Relaxed structures from a DFT study of Mg on Ta's site in Ta3N5 (Cmcm)

They can include metastable forms and reference structures, such as a clean host or a free molecule. Learned potentials proposed many of the starting structures, and made any amorphous part.

A periodic cell (MgN50Ta29, charge -3), relaxed in r2SCAN:
80
Lattice="0 -10.2616 0 0 0 10.2984 -9.6807 -5.1308 0" pbc="T T T"
Ta -3.862 -11.627 0.614
Ta -9.679 -6.485 0.606
Ta -5.811 -6.496 0.62
N -5.784 -12.243 0.733
Ta -7.771 -11.66 0.663
N -3.9 -7.115 0.723
N 0 -7.029 0.667
Ta -1.902 -6.534 0.667
N -7.745 -7.106 0.751
N -1.935 -1.969 0.755
N -9.68 -14.938 1.165
N -7.74 -9.777 1.229
N -3.864 -9.776 1.226
N -5.818 -4.643 1.226
N -1.947 -4.646 1.227
Ta -5.822 -13.342 2.572
N -7.666 -12.583 2.573
Mg -0.004 -8.274 2.573
Ta -7.764 -8.24 2.572
Ta -3.875 -8.214 2.572
N -5.82 -7.524 2.571
N -2.031 -7.45 2.571
Ta -1.942 -3.111 2.571
N -0.003 -2.453 2.572
N -3.865 -2.404 2.571
N -7.735 -9.776 3.919
N -3.866 -9.776 3.919
N -5.816 -4.644 3.92
N -1.948 -4.646 3.919
N 0 -9.811 3.984
N -5.785 -12.243 4.409
N -7.746 -7.105 4.388
N -3.901 -7.115 4.417
N -1.937 -1.971 4.387
Ta -7.776 -11.661 4.484
Ta -3.865 -11.626 4.534
N -0.003 -7.029 4.47
Ta -5.814 -6.494 4.528
Ta -1.906 -6.53 4.482
Ta 0 -1.357 4.546
Ta 0 -8.907 5.712
Ta -7.744 -8.919 5.76
Ta -3.872 -8.885 5.76
Ta -5.807 -3.756 5.76
Ta -1.934 -3.789 5.762
N -7.734 -13.426 5.904
N -9.677 -8.328 5.917
N -5.811 -8.299 5.919
N -1.937 -8.298 5.908
N -3.861 -3.166 5.915
N -7.712 -10.747 6.377
N -3.869 -10.744 6.376
N -9.679 -5.623 6.405
N -5.809 -5.613 6.375
N -1.971 -5.617 6.376
N -5.795 -12.97 7.721
N -9.671 -12.9 7.721
Ta -7.739 -12.275 7.722
Ta -3.85 -12.287 7.724
N -7.735 -7.828 7.724
N -3.871 -7.84 7.722
Ta -9.665 -7.162 7.724
Ta -5.798 -7.156 7.724
Ta -1.906 -7.145 7.723
N -1.932 -2.698 7.721
N -9.676 -5.625 9.043
N -7.701 -10.748 9.066
N -3.867 -10.745 9.065
N -5.804 -5.614 9.067
N -1.966 -5.617 9.064
N -7.734 -13.429 9.539
N -9.679 -8.332 9.527
N -5.812 -8.3 9.529
N -1.938 -8.297 9.538
N -3.862 -3.168 9.531
Ta -7.747 -8.917 9.682
Ta -3.875 -8.884 9.681
Ta -0.001 -8.905 9.73
Ta -5.809 -3.756 9.682
Ta -1.936 -3.791 9.681

A periodic cell (MgN50Ta29, charge -1), relaxed in r2SCAN:
80
Lattice="0 -10.2616 0 0 0 10.2984 -9.6807 -5.1308 0" pbc="T T T"
Ta -3.849 -11.632 0.633
N -0.003 -7.211 0.646
Ta -9.674 -6.466 0.629
Ta -5.821 -6.5 0.629
N -5.792 -12.236 0.722
Ta -7.742 -11.678 0.672
N -3.89 -7.114 0.715
Ta -1.931 -6.547 0.672
N -7.737 -7.13 0.767
N -1.937 -1.994 0.766
N -7.766 -9.807 1.221
N -3.87 -9.773 1.228
N -1.912 -4.673 1.218
N -5.814 -4.64 1.224
N -0.004 -10.176 1.893
Ta -5.818 -13.342 2.573
N -7.674 -12.574 2.571
Ta -7.771 -8.262 2.575
Ta -3.874 -8.212 2.573
Mg -0.005 -8.125 2.573
N -5.795 -7.528 2.574
N -2.018 -7.429 2.572
Ta -1.916 -3.13 2.574
N 0 -2.626 2.579
N -3.883 -2.402 2.571
N -0.005 -10.167 3.265
N -7.75 -9.804 3.925
N -3.866 -9.773 3.92
N -1.927 -4.671 3.926
N -5.81 -4.64 3.922
N -5.793 -12.238 4.42
N -7.736 -7.128 4.377
N -3.89 -7.115 4.429
N -1.942 -1.994 4.377
Ta -7.744 -11.673 4.477
Ta -3.852 -11.631 4.518
N -0.003 -7.207 4.495
Ta -9.677 -6.468 4.523
Ta -5.823 -6.498 4.518
Ta -1.933 -6.541 4.476
Ta -7.764 -8.9 5.748
Ta -1.924 -3.767 5.748
Ta -3.906 -8.886 5.751
Ta -5.778 -3.756 5.754
N -7.708 -13.437 5.945
Ta -0.001 -8.702 5.923
N -9.679 -8.262 5.923
N -5.833 -8.297 5.93
N -3.846 -3.164 5.923
N -1.967 -8.304 5.951
N 0 -0.392 6.272
N -7.722 -10.74 6.365
N -3.862 -10.737 6.367
N -5.812 -5.606 6.369
N -1.971 -5.607 6.367
N -9.678 -12.893 7.719
N -5.756 -12.913 7.723
Ta -7.603 -12.201 7.725
Ta -3.81 -12.246 7.725
N -7.778 -7.777 7.721
N -3.918 -7.791 7.724
Ta -9.667 -7.062 7.722
Ta -5.845 -7.121 7.722
Ta -2.06 -7.072 7.723
N -1.898 -2.645 7.72
N -7.701 -10.738 9.074
N -3.852 -10.737 9.076
N -5.81 -5.606 9.075
N -1.982 -5.606 9.073
N -9.677 -5.521 9.175
N -7.71 -13.437 9.501
Ta -0.004 -8.702 9.509
N -5.835 -8.299 9.518
N -1.968 -8.305 9.497
N -3.846 -3.165 9.525
N 0 -3.132 9.518
Ta -7.766 -8.899 9.702
Ta -3.91 -8.886 9.692
Ta -5.779 -3.757 9.689
Ta -1.925 -3.768 9.7

A periodic cell (MgN50Ta29, charge +1), relaxed in r2SCAN:
80
Lattice="0 -10.2616 0 0 0 10.2984 -9.6807 -5.1308 0" pbc="T T T"
Ta -3.868 -11.624 0.638
N -0.003 -7.22 0.614
Ta -9.67 -6.733 0.572
Ta -5.796 -6.494 0.631
N -5.793 -12.239 0.72
Ta -7.735 -11.68 0.666
N -3.884 -7.12 0.715
Ta -1.935 -6.545 0.667
N -7.725 -7.092 0.797
N -1.951 -1.971 0.787
N -7.743 -9.803 1.21
N -3.872 -9.77 1.229
N -1.938 -4.671 1.21
N -5.807 -4.637 1.225
N -0.016 -10.036 1.948
N -0.001 -2.652 2.519
N -7.678 -12.57 2.568
Ta -7.753 -8.28 2.577
Ta -3.879 -8.215 2.575
Mg -0.004 -8.024 2.56
N -5.792 -7.528 2.582
N -2.012 -7.421 2.57
Ta -5.813 -3.083 2.573
Ta -1.939 -3.148 2.575
N -3.886 -2.405 2.58
N -0.015 -0.011 3.163
N -7.758 -9.791 3.941
N -3.872 -9.763 3.92
N -1.913 -4.66 3.94
N -5.8 -4.631 3.922
N -7.761 -7.054 4.341
N -1.919 -1.932 4.347
N -5.795 -12.227 4.419
N -3.887 -7.106 4.428
Ta -7.74 -11.679 4.482
Ta -3.862 -11.617 4.512
N -0.003 -7.232 4.494
Ta -5.809 -6.484 4.513
Ta -1.937 -6.546 4.474
Ta -9.674 -6.572 4.635
Ta -7.755 -8.926 5.765
Ta -3.917 -8.882 5.753
Ta -5.767 -3.752 5.756
Ta -1.935 -3.788 5.761
N -7.704 -13.429 5.937
Ta -0.004 -8.691 5.949
N -5.852 -8.283 5.913
N -1.971 -8.303 5.94
N -9.679 -8.244 5.904
N -3.83 -3.153 5.909
N -9.676 -5.517 6.321
N -7.729 -10.737 6.377
N -3.866 -10.731 6.365
N -5.808 -5.599 6.368
N -1.975 -5.604 6.375
N -5.737 -12.91 7.714
Ta -7.584 -12.223 7.723
Ta -3.797 -12.233 7.722
N -7.8 -7.774 7.737
N -3.936 -7.791 7.715
N 0.001 -7.74 7.712
Ta -5.859 -7.107 7.718
Ta -2.08 -7.085 7.718
Ta -9.667 -7.01 7.742
N -1.873 -2.642 7.738
N -7.681 -10.742 9.059
N -3.859 -10.742 9.081
N -5.806 -5.609 9.078
N -1.999 -5.611 9.062
N -9.676 -5.53 9.275
N -7.706 -13.435 9.49
Ta -0.007 -8.688 9.472
N -5.833 -8.293 9.524
N -1.973 -8.307 9.486
N -3.849 -3.167 9.524
N -9.677 -8.273 9.568
Ta -7.719 -8.934 9.679
Ta -3.907 -8.892 9.692
Ta -5.781 -3.764 9.691
Ta -1.971 -3.795 9.679

A periodic cell (MgN50Ta29, charge +1, atomic moments summing to 1.4 μB), relaxed in r2SCAN:
80
Lattice="0 -10.2616 0 0 0 10.2984 -9.6807 -5.1308 0" pbc="T T T"
Ta -3.862 -11.627 0.634
N -0.003 -7.224 0.63
Ta -9.675 -6.657 0.575
Ta -5.808 -6.497 0.631
N -5.79 -12.237 0.724
Ta -7.732 -11.679 0.664
N -3.89 -7.117 0.718
Ta -1.941 -6.547 0.668
N -7.735 -7.115 0.788
N -1.94 -1.982 0.784
N -7.766 -9.805 1.216
N -3.873 -9.773 1.23
N -1.916 -4.671 1.214
N -5.812 -4.642 1.226
N -0.005 -10.046 1.904
N -7.675 -12.563 2.571
Ta -7.741 -8.285 2.575
Ta -3.873 -8.222 2.575
Mg -0.004 -7.997 2.568
N -5.796 -7.543 2.576
N -2.015 -7.417 2.572
Ta -1.952 -3.153 2.574
Ta -5.822 -3.09 2.574
N -0.001 -2.576 2.568
N -3.883 -2.419 2.574
N -0.001 -10.144 3.166
N -7.765 -9.809 3.931
N -3.861 -9.775 3.922
N -1.909 -4.675 3.933
N -5.815 -4.642 3.925
N -5.794 -12.239 4.423
N -7.736 -7.123 4.363
N -3.889 -7.118 4.43
N -1.942 -1.99 4.365
Ta -7.736 -11.683 4.492
Ta -3.861 -11.63 4.516
N -0.004 -7.252 4.512
Ta -9.677 -6.631 4.548
Ta -5.813 -6.496 4.521
Ta -1.941 -6.55 4.484
Ta -7.742 -8.916 5.757
Ta -3.907 -8.891 5.755
Ta -5.776 -3.763 5.758
Ta -1.946 -3.782 5.757
N -5.84 -8.301 5.931
N -9.678 -8.222 5.882
N -3.84 -3.171 5.924
N -7.701 -13.438 5.96
Ta -0.002 -8.677 5.978
N -1.974 -8.307 5.963
N -9.678 -5.515 6.201
N -7.725 -10.739 6.373
N -3.862 -10.743 6.364
N -5.811 -5.612 6.368
N -1.972 -5.607 6.373
N -5.736 -12.905 7.725
Ta -7.578 -12.209 7.729
Ta -3.795 -12.238 7.724
N -7.81 -7.771 7.723
N -3.936 -7.787 7.727
N 0.001 -7.726 7.734
Ta -5.86 -7.115 7.723
Ta -2.085 -7.076 7.727
Ta -9.667 -6.991 7.713
N -1.864 -2.637 7.723
N -7.699 -10.734 9.068
N -3.852 -10.742 9.081
N -5.812 -5.611 9.079
N -1.983 -5.602 9.069
N -9.676 -5.518 9.232
N -7.703 -13.435 9.496
Ta -0.005 -8.68 9.487
N -5.84 -8.299 9.521
N -1.974 -8.306 9.494
N -3.842 -3.17 9.526
N -9.678 -8.224 9.56
Ta -7.735 -8.916 9.688
Ta -3.909 -8.891 9.692
Ta -5.779 -3.764 9.69
Ta -1.956 -3.783 9.686

A periodic cell (MgN50Ta29, charge +3), relaxed in r2SCAN:
80
Lattice="0 -10.2616 0 0 0 10.2984 -9.6807 -5.1308 0" pbc="T T T"
Ta -9.679 -6.821 0.503
Ta -7.713 -11.684 0.645
Ta -3.872 -11.617 0.636
N -0.007 -7.257 0.61
Ta -1.966 -6.552 0.65
Ta -5.803 -6.488 0.633
N -5.795 -12.238 0.717
N -3.89 -7.12 0.714
N -7.731 -7.072 0.806
N -1.948 -1.941 0.799
N -7.749 -9.8 1.205
N -3.87 -9.768 1.229
N -1.933 -4.667 1.203
N -5.823 -4.636 1.225
N -9.604 -15.148 2.019
N -7.678 -12.542 2.572
Ta -7.722 -8.283 2.57
Ta -3.876 -8.22 2.573
Mg -0.008 -7.71 2.572
N -5.793 -7.555 2.574
N -2.016 -7.396 2.572
Ta -1.976 -3.154 2.571
Ta -5.822 -3.087 2.573
N -0.004 -2.53 2.573
N -3.891 -2.433 2.571
N -9.608 -15.123 3.148
N -7.746 -9.799 3.941
N -3.86 -9.769 3.918
N -1.933 -4.667 3.942
N -5.819 -4.635 3.921
N -7.733 -7.073 4.34
N -1.949 -1.946 4.346
N -5.794 -12.24 4.424
N -3.891 -7.119 4.429
Ta -7.716 -11.683 4.503
Ta -3.873 -11.616 4.512
N -0.007 -7.254 4.537
Ta -1.966 -6.551 4.497
Ta -5.806 -6.485 4.516
Ta 0 -1.693 4.643
Ta -7.694 -8.949 5.773
Ta -3.908 -8.895 5.755
Ta -5.778 -3.766 5.757
Ta -1.994 -3.816 5.774
N -9.678 -8.292 5.88
N -5.838 -8.293 5.922
N -3.845 -3.169 5.92
N -7.705 -13.441 5.959
Ta -0.007 -8.69 5.994
N -1.975 -8.313 5.96
N 0 -0.414 6.193
N -7.693 -10.749 6.385
N -3.87 -10.744 6.36
N -5.814 -5.611 6.365
N -1.998 -5.618 6.384
N -5.721 -12.917 7.723
Ta -7.557 -12.237 7.723
Ta -3.792 -12.224 7.725
N -7.827 -7.762 7.723
N -3.953 -7.798 7.722
N -0.002 -7.721 7.723
Ta -5.868 -7.1 7.723
Ta -2.11 -7.102 7.724
Ta -9.669 -6.942 7.72
N -1.848 -2.634 7.723
N -7.699 -10.748 9.057
N -3.857 -10.744 9.082
N -5.807 -5.612 9.081
N -1.995 -5.617 9.058
N 0.001 -0.414 9.248
N -7.706 -13.443 9.489
Ta -0.007 -8.691 9.451
N -5.839 -8.296 9.524
N -1.976 -8.313 9.487
N -3.846 -3.169 9.529
N -9.679 -8.292 9.565
Ta -7.697 -8.948 9.67
Ta -3.911 -8.894 9.689
Ta -5.78 -3.766 9.686
Ta -1.996 -3.815 9.668

A periodic cell (MgN50Ta29, atomic moments summing to 0.7 μB), relaxed in r2SCAN:
80
Lattice="0 -10.2616 0 0 0 10.2984 -9.6807 -5.1308 0" pbc="T T T"
Ta -3.86 -11.628 0.636
N -0.002 -7.192 0.624
Ta -9.67 -6.635 0.589
Ta -5.805 -6.495 0.63
N -5.788 -12.236 0.722
Ta -7.736 -11.674 0.672
N -3.891 -7.115 0.715
Ta -1.934 -6.542 0.671
N -7.732 -7.115 0.783
N -1.942 -1.986 0.777
N -7.752 -9.803 1.217
N -3.871 -9.77 1.231
N -1.927 -4.67 1.216
N -5.81 -4.638 1.228
N -0.02 -10.042 1.851
N -9.679 -7.777 2.535
Ta -5.816 -13.341 2.576
N -7.671 -12.568 2.568
Ta -7.759 -8.278 2.586
Ta -3.875 -8.212 2.576
Mg -0.004 -8.065 2.552
N -5.797 -7.528 2.58
N -2.02 -7.42 2.57
Ta -1.927 -3.145 2.582
N -3.88 -2.403 2.58
N -0.01 -0.033 3.133
N -7.761 -9.803 3.933
N -3.866 -9.768 3.922
N -1.912 -4.669 3.934
N -5.811 -4.636 3.925
N -5.795 -12.232 4.424
N -7.749 -7.102 4.371
N -3.887 -7.11 4.433
N -1.927 -1.97 4.372
Ta -7.747 -11.68 4.487
Ta -3.857 -11.624 4.519
N -0.003 -7.239 4.487
Ta -9.675 -6.478 4.539
Ta -5.817 -6.491 4.519
Ta -1.931 -6.547 4.481
Ta -7.765 -8.905 5.754
Ta -3.912 -8.886 5.756
Ta -5.772 -3.755 5.759
Ta -1.923 -3.77 5.752
N -7.708 -13.437 5.949
Ta -0.003 -8.706 5.948
N -5.842 -8.294 5.927
N -9.679 -8.236 5.914
N -3.837 -3.16 5.92
N -1.968 -8.306 5.953
N -9.679 -5.52 6.314
N -7.737 -10.739 6.369
N -3.863 -10.735 6.37
N -5.81 -5.604 6.371
N -1.963 -5.606 6.37
N -9.679 -12.882 7.73
N -5.749 -12.913 7.721
Ta -7.596 -12.207 7.726
Ta -3.807 -12.243 7.724
N -7.788 -7.778 7.732
N -3.926 -7.792 7.723
Ta -5.85 -7.118 7.72
Ta -2.07 -7.075 7.722
Ta -9.668 -7.043 7.709
N -1.887 -2.646 7.734
N -7.684 -10.736 9.068
N -3.853 -10.74 9.081
N -5.811 -5.608 9.078
N -1.998 -5.605 9.069
N -9.676 -5.523 9.247
N -7.708 -13.434 9.5
Ta -0.007 -8.693 9.505
N -5.833 -8.294 9.522
N -1.97 -8.305 9.496
N -3.85 -3.165 9.525
N -9.679 -8.256 9.554
Ta -7.738 -8.914 9.691
Ta -3.907 -8.89 9.693
Ta -5.782 -3.761 9.692
Ta -1.952 -3.78 9.689

A periodic cell (MgN50Ta29, charge +2, atomic moments summing to 0.7 μB), relaxed in r2SCAN:
80
Lattice="0 -10.2616 0 0 0 10.2984 -9.6807 -5.1308 0" pbc="T T T"
Ta -9.675 -6.769 0.535
Ta -3.869 -11.621 0.635
N -0.002 -7.24 0.619
Ta -5.8 -6.492 0.63
N -5.794 -12.238 0.722
Ta -7.728 -11.682 0.66
N -3.885 -7.12 0.716
Ta -1.944 -6.55 0.664
N -7.732 -7.085 0.802
N -1.944 -1.957 0.796
N -7.758 -9.799 1.208
N -3.87 -9.771 1.23
N -1.924 -4.667 1.207
N -5.814 -4.64 1.225
N -9.679 -15.169 1.97
N -7.679 -12.559 2.572
Ta -7.727 -8.281 2.572
Ta -3.872 -8.222 2.575
Mg -0.003 -7.898 2.574
N -5.791 -7.549 2.573
N -2.009 -7.411 2.574
Ta -1.967 -3.153 2.57
Ta -5.822 -3.09 2.573
N -0.001 -2.554 2.574
N -3.888 -2.427 2.571
N -9.679 -15.163 3.165
N -7.75 -9.799 3.939
N -3.861 -9.772 3.92
N -1.92 -4.667 3.94
N -5.812 -4.639 3.923
N -7.732 -7.085 4.343
N -1.946 -1.96 4.349
N -5.794 -12.24 4.422
N -3.887 -7.119 4.429
Ta -7.731 -11.681 4.491
Ta -3.87 -11.622 4.514
N -0.004 -7.239 4.528
Ta -5.803 -6.49 4.52
Ta -1.946 -6.548 4.484
Ta -9.677 -6.766 4.605
Ta -7.713 -8.936 5.769
Ta -3.906 -8.892 5.753
Ta -5.778 -3.764 5.755
Ta -1.976 -3.801 5.77
N -9.678 -8.258 5.878
N -5.838 -8.294 5.925
N -3.843 -3.167 5.92
N -7.703 -13.436 5.954
Ta -0.004 -8.68 5.979
N -1.973 -8.309 5.957
N -9.678 -5.529 6.186
N -7.706 -10.742 6.382
N -3.87 -10.742 6.362
N -5.807 -5.61 6.366
N -1.995 -5.611 6.381
N -5.731 -12.912 7.723
Ta -7.569 -12.227 7.726
Ta -3.794 -12.228 7.724
N -7.82 -7.759 7.723
N -3.942 -7.795 7.725
N 0 -7.731 7.725
Ta -5.864 -7.104 7.723
Ta -2.093 -7.092 7.724
Ta -9.668 -6.951 7.719
N -1.855 -2.63 7.722
N -7.693 -10.742 9.062
N -3.859 -10.743 9.082
N -5.805 -5.611 9.079
N -1.989 -5.611 9.064
N -9.677 -5.532 9.252
N -7.705 -13.438 9.493
Ta -0.006 -8.681 9.468
N -5.839 -8.294 9.524
N -1.974 -8.31 9.492
N -3.844 -3.168 9.527
N -9.678 -8.26 9.562
Ta -7.713 -8.937 9.674
Ta -3.908 -8.892 9.691
Ta -5.78 -3.765 9.69
Ta -1.978 -3.802 9.672

A periodic cell (MgN50Ta29, charge -3), relaxed in r2SCAN:
80
Lattice="0 -10.2616 0 0 0 10.2984 -9.6807 -5.1308 0" pbc="T T T"
Ta -7.752 -11.636 0.613
Ta -3.865 -11.637 0.621
Ta -9.678 -6.492 0.612
Ta -5.809 -6.506 0.623
Ta -1.919 -6.508 0.614
N -0.001 -7.084 0.73
N -5.805 -12.235 0.757
N -7.747 -7.094 0.762
N -3.877 -7.103 0.756
N -1.938 -1.964 0.762
N -7.75 -9.788 1.231
N -3.895 -9.783 1.228
N -0.001 -9.773 1.186
N -5.794 -4.651 1.228
N -1.939 -4.658 1.23
N -0.007 -2.485 2.549
N -7.738 -12.703 2.567
Ta -7.774 -8.255 2.585
Ta -0.015 -8.278 2.625
Ta -3.893 -8.24 2.574
N -5.822 -7.559 2.565
N -1.952 -7.58 2.567
Ta -5.816 -3.108 2.578
Ta -1.936 -3.125 2.584
N -3.869 -2.424 2.567
N -0.001 -9.794 3.827
N -7.707 -9.786 3.928
N -3.872 -9.777 3.92
N -1.974 -4.656 3.925
N -5.803 -4.645 3.921
N -0.002 -7.007 4.329
N -5.791 -12.229 4.369
N -7.753 -7.086 4.374
N -3.895 -7.093 4.366
N -1.931 -1.963 4.38
Ta -3.857 -11.626 4.539
Ta -5.823 -6.492 4.541
Ta -7.763 -11.673 4.557
Ta -1.922 -6.542 4.56
Ta -9.68 -6.411 4.559
Ta -7.743 -8.908 5.748
Ta -1.927 -3.776 5.746
Mg -9.677 -13.992 5.797
Ta -3.849 -8.871 5.763
Ta -5.824 -3.738 5.769
N -7.691 -13.361 5.915
N -9.674 -8.392 5.91
N -5.803 -8.274 5.907
N -1.983 -8.23 5.92
N -3.864 -3.145 5.909
N -7.713 -10.735 6.392
N -3.854 -10.738 6.377
N -9.674 -5.708 6.374
N -5.824 -5.606 6.377
N -1.954 -5.605 6.39
N -5.776 -12.976 7.742
Ta -7.744 -12.303 7.695
Ta -3.85 -12.283 7.717
N -7.735 -7.846 7.733
N -3.894 -7.845 7.749
Ta -5.807 -7.153 7.718
Ta -1.911 -7.173 7.697
Ta -9.668 -7.135 7.66
N -1.931 -2.709 7.729
N -9.674 -12.859 7.815
N -7.719 -10.748 9.076
N -3.875 -10.744 9.071
N -9.675 -5.624 9.071
N -5.797 -5.614 9.072
N -1.956 -5.618 9.076
N -7.724 -13.436 9.542
N -1.949 -8.309 9.54
N -3.858 -3.155 9.549
Ta -0.002 -8.89 9.644
N -5.818 -8.287 9.55
N 0.001 -3.19 9.571
Ta -7.765 -8.9 9.675
Ta -3.887 -8.889 9.675
Ta -5.8 -3.76 9.676
Ta -1.923 -3.774 9.674

A periodic cell (MgN50Ta29, charge -1), relaxed in r2SCAN:
80
Lattice="0 -10.2616 0 0 0 10.2984 -9.6807 -5.1308 0" pbc="T T T"
Ta -7.663 -11.6 0.577
Ta -3.845 -11.618 0.598
Ta -9.675 -6.491 0.623
Ta -5.825 -6.488 0.601
Ta -2.008 -6.469 0.584
N -5.78 -12.212 0.736
N -3.898 -7.082 0.732
N -7.758 -7.082 0.763
N 0.001 -7.033 0.757
N -1.922 -1.952 0.764
N -7.716 -9.773 1.195
N -3.887 -9.773 1.21
N -5.797 -4.642 1.208
N -1.974 -4.641 1.195
N 0.001 -9.765 1.363
Ta -0.008 -8.094 2.4
N -7.716 -12.699 2.533
Ta -7.701 -8.297 2.549
N -5.799 -7.575 2.525
N -1.966 -7.563 2.527
Ta -1.996 -3.163 2.549
N 0 -2.514 2.542
N -3.883 -2.441 2.532
Ta -3.888 -8.26 2.554
Ta -5.813 -3.129 2.558
N -7.699 -9.826 3.916
N -3.854 -9.791 3.906
N -5.82 -4.659 3.908
N -1.972 -4.696 3.914
N -7.692 -7.18 4.344
N -0.001 -7.125 4.288
N -1.987 -2.053 4.349
N -5.799 -12.247 4.358
N -3.883 -7.116 4.352
Ta -7.761 -11.703 4.548
Ta -3.875 -11.642 4.52
Ta -9.676 -6.856 4.489
Ta -1.919 -6.571 4.548
Ta -5.801 -6.508 4.529
N -0.005 -10.169 4.911
Ta -7.69 -8.943 5.746
Ta -3.836 -8.881 5.749
Ta -1.985 -3.811 5.74
Ta -5.839 -3.746 5.754
N -7.681 -13.344 5.95
N -9.676 -8.401 5.896
N -5.786 -8.299 5.913
N -3.886 -3.172 5.918
Mg 0 -8.555 5.955
N -1.997 -8.212 5.953
N -9.678 -5.646 6.213
N -3.853 -10.749 6.349
N -7.73 -10.751 6.384
N -5.829 -5.617 6.351
N -1.952 -5.62 6.383
Ta -9.671 -6.985 7.596
Ta -7.706 -12.292 7.715
Ta -3.841 -12.26 7.703
N -7.745 -7.803 7.704
Ta -1.957 -7.159 7.717
Ta -5.821 -7.131 7.707
N -1.926 -2.666 7.706
N -5.773 -12.965 7.755
N -3.902 -7.836 7.761
N -9.679 -12.855 7.871
N -7.717 -10.72 9.058
N -3.867 -10.728 9.054
N -9.679 -5.561 9.1
N -5.805 -5.597 9.053
N -1.955 -5.589 9.059
N -5.837 -8.269 9.54
N -3.844 -3.139 9.54
N 0.001 -3.099 9.523
N -7.721 -13.417 9.569
Ta -7.779 -8.854 9.62
Ta -3.906 -8.877 9.648
Ta -0.007 -8.827 9.627
N -1.956 -8.29 9.57
Ta -1.912 -3.724 9.619
Ta -5.783 -3.749 9.651

A periodic cell (MgN50Ta29, charge +1), relaxed in r2SCAN:
80
Lattice="0 -10.2616 0 0 0 10.2984 -9.6807 -5.1308 0" pbc="T T T"
Ta -7.693 -11.645 0.594
Ta -3.858 -11.62 0.642
Ta -9.67 -6.751 0.559
Ta -5.801 -6.493 0.634
Ta -1.966 -6.512 0.6
N -9.676 -12.346 0.691
N -5.793 -12.227 0.758
N -7.724 -7.079 0.812
N -3.874 -7.103 0.76
N -1.945 -1.954 0.804
N -7.743 -9.801 1.216
N -3.88 -9.771 1.239
N -1.936 -4.668 1.216
N -5.795 -4.641 1.234
N -9.679 -15.184 1.948
N -7.729 -12.657 2.575
Ta -7.747 -8.291 2.589
Ta -3.905 -8.233 2.585
Ta 0 -8.025 2.605
N -9.679 -7.725 2.555
N -5.797 -7.573 2.577
N -1.942 -7.507 2.577
Ta -1.945 -3.161 2.588
Ta -5.786 -3.105 2.585
N -3.875 -2.443 2.578
N 0 -10.036 3.216
N -3.857 -9.771 3.926
N -5.798 -4.638 3.926
N -7.709 -9.791 3.963
N -1.952 -4.661 3.962
N -9.676 -12.254 4.402
N -5.79 -12.225 4.387
N -7.735 -7.073 4.351
N -3.882 -7.096 4.385
N -1.935 -1.949 4.36
Ta -3.861 -11.615 4.536
Ta -5.806 -6.483 4.542
Ta -7.725 -11.677 4.582
Ta -1.945 -6.546 4.578
Ta -9.674 -6.689 4.678
Ta -7.704 -8.918 5.773
Ta -3.858 -8.877 5.77
Ta -1.965 -3.785 5.77
Ta -5.804 -3.747 5.771
Mg -9.675 -13.876 5.924
N -7.679 -13.373 5.934
N -9.671 -8.29 5.89
N -5.817 -8.272 5.925
N -1.987 -8.24 5.937
N -3.846 -3.146 5.927
N -9.666 -5.613 6.275
N -7.707 -10.733 6.412
N -3.855 -10.735 6.375
N -5.819 -5.604 6.378
N -1.972 -5.599 6.413
N -5.747 -12.946 7.749
Ta -7.647 -12.3 7.681
Ta -3.817 -12.244 7.729
N -7.788 -7.783 7.745
Ta -2.01 -7.164 7.681
Ta -5.837 -7.118 7.728
Ta -9.664 -6.963 7.705
N -1.874 -2.647 7.747
N -9.676 -12.888 7.789
N -3.919 -7.824 7.755
N -7.696 -10.749 9.072
N -3.869 -10.741 9.087
N -5.785 -5.609 9.084
N -1.97 -5.617 9.073
N -9.673 -5.543 9.251
N -7.702 -13.438 9.538
Ta 0 -8.706 9.456
N -1.967 -8.308 9.538
N -9.672 -8.29 9.605
N -5.83 -8.282 9.553
N -3.843 -3.156 9.551
Ta -7.72 -8.924 9.664
Ta -3.9 -8.894 9.685
Ta -5.779 -3.764 9.684
Ta -1.961 -3.789 9.66

A periodic cell (MgN50Ta29, charge -2, atomic moments summing to 0.7 μB), relaxed in r2SCAN:
80
Lattice="0 -10.2616 0 0 0 10.2984 -9.6807 -5.1308 0" pbc="T T T"
Ta -7.734 -11.636 0.606
Ta -3.86 -11.639 0.621
Ta -9.675 -6.516 0.617
Ta -5.809 -6.51 0.622
Ta -1.932 -6.507 0.607
N -9.679 -12.223 0.726
N -5.798 -12.237 0.755
N -7.746 -7.102 0.768
N -3.879 -7.106 0.756
N -1.934 -1.974 0.765
N -7.752 -9.79 1.225
N -3.89 -9.787 1.228
N -0.004 -9.784 1.239
N -5.798 -4.656 1.227
N -1.93 -4.66 1.223
N -7.729 -12.687 2.563
Ta -7.766 -8.268 2.58
Ta -3.892 -8.248 2.57
Ta -0.009 -8.219 2.584
N -5.817 -7.573 2.566
N -1.953 -7.559 2.565
Ta -5.808 -3.116 2.575
Ta -1.932 -3.137 2.579
N -0.002 -2.488 2.55
N -3.864 -2.437 2.568
N -9.673 -14.942 3.775
N -7.73 -9.802 3.933
N -3.863 -9.783 3.921
N -5.805 -4.651 3.921
N -1.942 -4.67 3.931
N 0 -7.086 4.341
N -5.79 -12.236 4.372
N -7.75 -7.104 4.373
N -3.892 -7.1 4.368
N -1.929 -1.976 4.377
Ta -3.853 -11.63 4.536
Ta -5.822 -6.498 4.54
Ta -7.75 -11.687 4.558
Ta -1.933 -6.557 4.558
Ta -9.677 -6.469 4.574
Ta -1.928 -3.786 5.749
Ta -7.742 -8.919 5.754
Ta -3.85 -8.88 5.767
Mg 0.001 -8.83 5.835
Ta -5.825 -3.746 5.771
N -7.693 -13.375 5.922
N -9.675 -8.371 5.915
N -5.806 -8.285 5.91
N -1.983 -8.241 5.92
N -3.862 -3.156 5.912
N -9.678 -5.677 6.335
N -7.723 -10.747 6.393
N -3.854 -10.747 6.374
N -5.828 -5.615 6.375
N -1.953 -5.615 6.391
N -5.778 -12.976 7.745
Ta -7.738 -12.316 7.693
Ta -3.848 -12.285 7.716
N -7.745 -7.837 7.729
Ta -5.813 -7.154 7.719
Ta -1.922 -7.184 7.695
Ta -9.671 -7.107 7.665
N -1.924 -2.698 7.729
N -9.678 -12.902 7.83
N -3.896 -7.848 7.751
N -7.722 -10.75 9.069
N -3.869 -10.75 9.073
N -9.672 -5.607 9.084
N -5.799 -5.618 9.073
N -1.954 -5.62 9.07
N -7.723 -13.437 9.549
N -1.954 -8.311 9.549
N -3.856 -3.164 9.547
Ta -0.004 -8.868 9.648
N -9.678 -8.292 9.55
N -5.823 -8.292 9.55
Ta -7.758 -8.906 9.666
Ta -3.888 -8.896 9.672
Ta -5.799 -3.765 9.676
Ta -1.93 -3.773 9.665
